Hexagonal BaLaAl2Si2 from first principles

BaLaAl2Si2 was modelled from BaLaSi4 (P6/mmm; itself made from BaSi2 by substitution) by making a 2 + 2 superlattice of Si and Al (0001) planes.

How was it computed?
GPAW relaxed the cell in PBEsol, with GPAW's PBE PAW data sets, plane waves to 400 eV, Gaussian smearing of 0.1 eV. A copy was also relaxed with the machine-learned potential PET-OMAD-S.

Computing times, on virtual CPUs of a shared server
Method | k-points | One run
PBEsol (GPAW) | 9×9×2 | 5.8 min on 4 CPUs
PET-OMAD-S | n/a | under 1 s on 1 CPU
One run is the wall time to compute the 12-atom cell from scratch, at fixed geometry with those k-points, plus any analysis of its bands, orbitals and charges, which differs between methods.

The density of states is a broadened average over interpolated bands, and can be 20% or more from the value at the Fermi level itself.

Where are the atoms?
The crystal is hexagonal, P6/mmm (No. 191), with a = 4.351 Å, c = 18.408 Å. Its sites are Al 4h (1/3, 2/3, 0.1432); Si 4h (1/3, 2/3, 0.3704); Ba 1a (0, 0, 0), 1b (0, 0, 1/2); La 2e (0, 0, 0.2618).

What does the calculation predict?
Formation energy (eV/atom): PBEsol gives −0.404, PET-OMAD-S gives −0.373
Volume per atom (Å³): PBEsol gives 25.15, PET-OMAD-S gives 25.00
Bulk modulus (GPa): PET-OMAD-S gives 50
Density of states within 0.4 eV of E_F (states/eV per atom): PBEsol gives 0.53

It has no band gap in PBEsol.

What is known of its stability?
At 0 K, PET-OMAD-S finds no imaginary vibration in a supercell of 48 atoms.